Relaxed structures: Ba2BiSbO6

A uniaxial stress strained Ba2BiSbO6 along [100]. Positive strain is tensile. Indices refer to the conventional cell of the ordered crystal (C2/m). The atoms and the rest of the lattice relaxed, so that the only stress is the imposed one.

Ba2BiSbO6 (C2/m), relaxed in rVV10 (VASP):
{"group": "C2/m", "cell": {"a": 10.575, "b": 6.105, "c": 6.182, "beta": 125.29}, "sites": [["Ba", "4i", 0.2486, 0.5, 0.2439], ["Bi", "2d", 0, 0.5, 0.5], ["O", "4i", 0.2312, 0, 0.2983], ["O", "8j", 0.0367, 0.2349, 0.807], ["Sb", "2a", 0, 0, 0]]}

Ba2BiSbO6 (C2/m), relaxed in r2SCAN+D3(BJ)-ATM+SOC (our DFT code):
{"group": "C2/m", "cell": {"a": 10.442, "b": 6.026, "c": 6.086, "beta": 125.33}, "sites": [["Ba", "4i", 0.2489, 0.5, 0.2458], ["Bi", "2d", 0, 0.5, 0.5], ["O", "4i", 0.2306, 0, 0.2878], ["O", "8j", 0.0306, 0.2334, 0.8013], ["Sb", "2a", 0, 0, 0]]}

Ba2BiSbO6 (C2/m), relaxed in BLYP+D3 (SIESTA):
{"group": "C2/m", "cell": {"a": 10.692, "b": 6.181, "c": 6.277, "beta": 125.06}, "sites": [["Ba", "4i", 0.2478, 0.5, 0.2393], ["Bi", "2d", 0, 0.5, 0.5], ["O", "4i", 0.2314, 0, 0.3089], ["O", "8j", 0.0441, 0.2367, 0.8141], ["Sb", "2a", 0, 0, 0]]}

Ba2BiSbO6 (C2/m), +1% uniaxial strain along [100], relaxed in r2SCAN (our DFT code):
{"group": "C2/m", "cell": {"a": 10.484, "b": 6.029, "c": 6.107, "beta": 125.12}, "sites": [["Ba", "4i", 0.2494, 0.5, 0.2514], ["Bi", "2d", 0, 0.5, 0.5], ["O", "4i", 0.2309, 0, 0.1759], ["O", "8j", 0.028, 0.2333, 0.2573], ["Sb", "2a", 0, 0, 0]]}

Ba2BiSbO6 (C2/m), +1% uniaxial strain along [100], relaxed in PBEsol (our DFT code):
{"group": "C2/m", "cell": {"a": 10.462, "b": 6.002, "c": 6.095, "beta": 125.33}, "sites": [["Ba", "4i", 0.2492, 0.5, 0.2535], ["Bi", "2d", 0, 0.5, 0.5], ["O", "4i", 0.2315, 0, 0.1655], ["O", "8j", 0.0349, 0.2348, 0.2645], ["Sb", "2a", 0, 0, 0]]}

Ba2BiSbO6 (C2/m), +1% uniaxial strain along [100], relaxed in rVV10 (VASP):
{"group": "C2/m", "cell": {"a": 10.627, "b": 6.095, "c": 6.194, "beta": 125.34}, "sites": [["Ba", "4i", 0.2493, 0.5, 0.2534], ["Bi", "2d", 0, 0.5, 0.5], ["O", "4i", 0.2314, 0, 0.1641], ["O", "8j", 0.0357, 0.2348, 0.2652], ["Sb", "2a", 0, 0, 0]]}

Ba2BiSbO6 (C2/m), +1% uniaxial strain along [100], relaxed in r2SCAN+D3(BJ)-ATM+SOC (our DFT code):
{"group": "C2/m", "cell": {"a": 10.464, "b": 6.015, "c": 6.099, "beta": 125.17}, "sites": [["Ba", "4i", 0.2495, 0.5, 0.2517], ["Bi", "2d", 0, 0.5, 0.5], ["O", "4i", 0.2308, 0, 0.1736], ["O", "8j", 0.0292, 0.2334, 0.2583], ["Sb", "2a", 0, 0, 0]]}

Ba2BiSbO6 (C2/m), +1% uniaxial strain along [100], relaxed in BLYP+D3 (SIESTA):
{"group": "C2/m", "cell": {"a": 10.799, "b": 6.171, "c": 6.289, "beta": 125.52}, "sites": [["Ba", "4i", 0.2487, 0.5, 0.2408], ["Bi", "2d", 0, 0.5, 0.5], ["O", "4i", 0.2316, 0, 0.3096], ["O", "8j", 0.0434, 0.2364, 0.8135], ["Sb", "2a", 0, 0, 0]]}

Ba2BiSbO6 (C2/m), +2% uniaxial strain along [100], relaxed in r2SCAN (our DFT code):
{"group": "C2/m", "cell": {"a": 10.455, "b": 6.017, "c": 6.12, "beta": 124.55}, "sites": [["Ba", "4i", 0.2497, 0.5, 0.2505], ["Bi", "2d", 0, 0.5, 0.5], ["O", "4i", 0.231, 0, 0.1761], ["O", "8j", 0.0265, 0.2334, 0.2556], ["Sb", "2a", 0, 0, 0]]}

Ba2BiSbO6 (C2/m), +2% uniaxial strain along [100], relaxed in PBEsol (our DFT code):
{"group": "C2/m", "cell": {"a": 10.429, "b": 5.991, "c": 6.108, "beta": 124.75}, "sites": [["Ba", "4i", 0.2498, 0.5, 0.2532], ["Bi", "2d", 0, 0.5, 0.5], ["O", "4i", 0.2317, 0, 0.1656], ["O", "8j", 0.0337, 0.2348, 0.2631], ["Sb", "2a", 0, 0, 0]]}

Ba2BiSbO6 (C2/m), +2% uniaxial strain along [100], relaxed in rVV10 (VASP):
{"group": "C2/m", "cell": {"a": 10.597, "b": 6.084, "c": 6.206, "beta": 124.77}, "sites": [["Ba", "4i", 0.25, 0.5, 0.2533], ["Bi", "2d", 0, 0.5, 0.5], ["O", "4i", 0.2316, 0, 0.1647], ["O", "8j", 0.0344, 0.2346, 0.2638], ["Sb", "2a", 0, 0, 0]]}

Ba2BiSbO6 (C2/m), +2% uniaxial strain along [100], relaxed in r2SCAN+D3(BJ)-ATM+SOC (our DFT code):
{"group": "C2/m", "cell": {"a": 10.434, "b": 6.003, "c": 6.112, "beta": 124.6}, "sites": [["Ba", "4i", 0.2499, 0.5, 0.2511], ["Bi", "2d", 0, 0.5, 0.5], ["O", "4i", 0.2309, 0, 0.1737], ["O", "8j", 0.0278, 0.2334, 0.2567], ["Sb", "2a", 0, 0, 0]]}

Ba2BiSbO6 (C2/m), +2% uniaxial strain along [100], relaxed in BLYP+D3 (SIESTA):
{"group": "C2/m", "cell": {"a": 10.784, "b": 6.162, "c": 6.3, "beta": 125.06}, "sites": [["Ba", "4i", 0.2496, 0.5, 0.257], ["Bi", "2d", 0, 0.5, 0.5], ["O", "4i", 0.2318, 0, 0.1536], ["O", "8j", 0.0426, 0.2362, 0.2725], ["Sb", "2a", 0, 0, 0]]}

Ba2BiSbO6 (C2/m), +3% uniaxial strain along [100], relaxed in r2SCAN (our DFT code):
{"group": "C2/m", "cell": {"a": 10.428, "b": 6.004, "c": 6.135, "beta": 124.0}, "sites": [["Ba", "4i", 0.2498, 0.5, 0.2491], ["Bi", "2d", 0, 0.5, 0.5], ["O", "4i", 0.231, 0, 0.1765], ["O", "8j", 0.0248, 0.2336, 0.2537], ["Sb", "2a", 0, 0, 0]]}

Ba2BiSbO6 (C2/m), +3% uniaxial strain along [100], relaxed in PBEsol (our DFT code):
{"group": "C2/m", "cell": {"a": 10.398, "b": 5.979, "c": 6.122, "beta": 124.19}, "sites": [["Ba", "4i", 0.2497, 0, 0.7474], ["Bi", "2d", 0, 0.5, 0.5], ["O", "4i", 0.2318, 0, 0.1656], ["O", "8j", 0.0325, 0.2348, 0.2616], ["Sb", "2a", 0, 0, 0]]}

Ba2BiSbO6 (C2/m), +3% uniaxial strain along [100], relaxed in rVV10 (VASP):
{"group": "C2/m", "cell": {"a": 10.57, "b": 6.072, "c": 6.22, "beta": 124.2}, "sites": [["Ba", "4i", 0.2495, 0, 0.7471], ["Bi", "2d", 0, 0.5, 0.5], ["O", "4i", 0.2318, 0, 0.1647], ["O", "8j", 0.0332, 0.2346, 0.2625], ["Sb", "2a", 0, 0, 0]]}

Ba2BiSbO6 (C2/m), +3% uniaxial strain along [100], relaxed in r2SCAN+D3(BJ)-ATM+SOC (our DFT code):
{"group": "C2/m", "cell": {"a": 10.407, "b": 5.99, "c": 6.127, "beta": 124.04}, "sites": [["Ba", "4i", 0.2499, 0, 0.75], ["Bi", "2d", 0, 0.5, 0.5], ["O", "4i", 0.2309, 0, 0.174], ["O", "8j", 0.0263, 0.2336, 0.2549], ["Sb", "2a", 0, 0, 0]]}

Ba2BiSbO6 (C2/m), +3% uniaxial strain along [100], relaxed in BLYP+D3 (SIESTA):
{"group": "C2/m", "cell": {"a": 10.754, "b": 6.153, "c": 6.313, "beta": 124.49}, "sites": [["Ba", "4i", 0.2496, 0, 0.7429], ["Bi", "2d", 0, 0.5, 0.5], ["O", "4i", 0.2319, 0, 0.1534], ["O", "8j", 0.0418, 0.236, 0.2716], ["Sb", "2a", 0, 0, 0]]}

Ba2BiSbO6 (C2/m), +3% uniaxial strain along [100], other dimensions held, relaxed in r2SCAN (our DFT code):
{"group": "C2/m", "cell": {"a": 10.549, "b": 6.042, "c": 6.155, "beta": 124.37}, "sites": [["Ba", "4i", 0.2492, 0.5, 0.2495], ["Bi", "2d", 0, 0.5, 0.5], ["O", "4i", 0.2303, 0, 0.1774], ["O", "8j", 0.0253, 0.2335, 0.2541], ["Sb", "2a", 0, 0, 0]]}

Ba2BiSbO6 (C2/m), +3% uniaxial strain along [100], other dimensions held, relaxed in PBEsol (our DFT code):
{"group": "C2/m", "cell": {"a": 10.53, "b": 6.013, "c": 6.145, "beta": 124.59}, "sites": [["Ba", "4i", 0.2493, 0.5, 0.2525], ["Bi", "2d", 0, 0.5, 0.5], ["O", "4i", 0.231, 0, 0.1663], ["O", "8j", 0.0331, 0.2349, 0.262], ["Sb", "2a", 0, 0, 0]]}

Ba2BiSbO6 (C2/m), +3% uniaxial strain along [100], other dimensions held, relaxed in rVV10 (VASP):
{"group": "C2/m", "cell": {"a": 10.693, "b": 6.106, "c": 6.244, "beta": 124.6}, "sites": [["Ba", "4i", 0.2496, 0.5, 0.2528], ["Bi", "2d", 0, 0.5, 0.5], ["O", "4i", 0.231, 0, 0.165], ["O", "8j", 0.0339, 0.2348, 0.263], ["Sb", "2a", 0, 0, 0]]}

Ba2BiSbO6 (C2/m), +3% uniaxial strain along [100], other dimensions held, relaxed in r2SCAN+D3(BJ)-ATM+SOC (our DFT code):
{"group": "C2/m", "cell": {"a": 10.53, "b": 6.026, "c": 6.148, "beta": 124.42}, "sites": [["Ba", "4i", 0.2494, 0.5, 0.2502], ["Bi", "2d", 0, 0.5, 0.5], ["O", "4i", 0.2301, 0, 0.1747], ["O", "8j", 0.0269, 0.2335, 0.2554], ["Sb", "2a", 0, 0, 0]]}

Ba2BiSbO6 (C2/m), +3% uniaxial strain along [100], other dimensions held, relaxed in BLYP+D3 (SIESTA):
{"group": "C2/m", "cell": {"a": 10.884, "b": 6.18, "c": 6.342, "beta": 124.92}, "sites": [["Ba", "4i", 0.2492, 0.5, 0.2568], ["Bi", "2d", 0, 0.5, 0.5], ["O", "4i", 0.2311, 0, 0.1531], ["O", "8j", 0.0426, 0.2364, 0.2721], ["Sb", "2a", 0, 0, 0]]}
